Relaxed structures: TaTiNb2C2

The amount of W in TaTiNb2C2 was varied, by putting it in place of one Ti atom (site 1 of 2) in cells of 36 and 24 atoms. In each cell the atoms and the lattice relaxed.

TaTiNb2C2 (P3m1), relaxed in PBE (VASP):
{"group": "P3m1", "cell": {"a": 3.111, "c": 19.819}, "sites": [["C", "1b", "1/3", "2/3", 0.0024], ["C", "1b", "1/3", "2/3", 0.2507], ["C", "1b", "1/3", "2/3", 0.4989], ["C", "1b", "1/3", "2/3", 0.751], ["Nb", "1c", "2/3", "1/3", 0.1872], ["Nb", "1c", "2/3", "1/3", 0.4352], ["Nb", "1c", "2/3", "1/3", 0.6872], ["Nb", "1c", "2/3", "1/3", 0.9392], ["Ta", "1a", 0, 0, 0.5618], ["Ta", "1a", 0, 0, 0.8141], ["Ti", "1a", 0, 0, 0.0621], ["Ti", "1a", 0, 0, 0.3102]]}

TaTiNb2C2 (P3m1), relaxed in r2SCAN+rVV10 (VASP):
{"group": "P3m1", "cell": {"a": 3.108, "c": 19.777}, "sites": [["C", "1b", "1/3", "2/3", 0.0028], ["C", "1b", "1/3", "2/3", 0.2512], ["C", "1b", "1/3", "2/3", 0.4997], ["C", "1b", "1/3", "2/3", 0.7516], ["Nb", "1c", "2/3", "1/3", 0.1863], ["Nb", "1c", "2/3", "1/3", 0.4343], ["Nb", "1c", "2/3", "1/3", 0.6864], ["Nb", "1c", "2/3", "1/3", 0.9384], ["Ta", "1a", 0, 0, 0.5619], ["Ta", "1a", 0, 0, 0.8142], ["Ti", "1a", 0, 0, 0.0625], ["Ti", "1a", 0, 0, 0.3106]]}

W substituting for Ti (site 1 of 2) in TaTiNb2C2 (P3m1), 16.7% W, relaxed in PBE (VASP):
{"group": "P31m", "cell": {"a": 5.385, "c": 19.788}, "sites": [["C", "3c", 0, 0.3303, 0.0036], ["C", "3c", 0, 0.3331, 0.7512], ["C", "3c", 0, 0.3332, 0.2497], ["C", "3c", 0, 0.3333, 0.4987], ["Nb", "3c", 0, 0.6633, 0.9397], ["Nb", "3c", 0, 0.6668, 0.4348], ["Nb", "3c", 0, 0.6669, 0.6873], ["Nb", "3c", 0, 0.6701, 0.1863], ["Ta", "1a", 0, 0, 0.5617], ["Ta", "1a", 0, 0, 0.8149], ["Ta", "2b", "1/3", "2/3", 0.5617], ["Ta", "2b", "1/3", "2/3", 0.8141], ["Ti", "1a", 0, 0, 0.3095], ["Ti", "2b", "1/3", "2/3", 0.0635], ["Ti", "2b", "1/3", "2/3", 0.3096], ["W", "1a", 0, 0, 0.062]]}

W substituting for Ti (site 1 of 2) in TaTiNb2C2 (P3m1), 16.7% W, relaxed in r2SCAN+rVV10 (VASP):
{"group": "P31m", "cell": {"a": 5.38, "c": 19.748}, "sites": [["C", "3c", 0, 0.33, 0.0041], ["C", "3c", 0, 0.3332, 0.7519], ["C", "3c", 0, 0.3333, 0.2501], ["C", "3c", 0, 0.3334, 0.4994], ["Nb", "3c", 0, 0.6636, 0.939], ["Nb", "3c", 0, 0.6668, 0.434], ["Nb", "3c", 0, 0.6669, 0.6866], ["Nb", "3c", 0, 0.67, 0.1854], ["Ta", "1a", 0, 0, 0.5618], ["Ta", "1a", 0, 0, 0.8151], ["Ta", "2b", "1/3", "2/3", 0.5618], ["Ta", "2b", "1/3", "2/3", 0.8143], ["Ti", "1a", 0, 0, 0.3099], ["Ti", "2b", "1/3", "2/3", 0.0637], ["Ti", "2b", "1/3", "2/3", 0.3101], ["W", "1a", 0, 0, 0.0621]]}

W substituting for Ti (site 1 of 2) in TaTiNb2C2 (P3m1), 25% W, relaxed in PBE (VASP):
24
Lattice="3.1117 0 0 -1.5558 2.6948 0 0 0 39.4999" pbc="T T T"
C 0 0 0.1
W 1.556 0.898 1.258
Nb 0 1.797 3.651
C 0 0 4.899
Ti 1.556 0.898 6.086
Nb 0 1.797 8.548
C 0 0 9.813
Ta 1.556 0.898 11.061
Nb 0 1.797 13.542
C 0 0 14.807
Ta 1.556 0.898 16.057
Nb 0 1.797 18.536
C 0 0 19.789
Ti 1.556 0.898 20.971
Nb 0 1.797 23.451
C 0 0 24.709
Ti 1.556 0.898 25.887
Nb 0 1.797 28.37
C 0 0 29.629
Ta 1.556 0.898 30.875
Nb 0 1.797 33.363
C 0 0 34.622
Ta 1.556 0.898 35.871
Nb 0 1.797 38.351
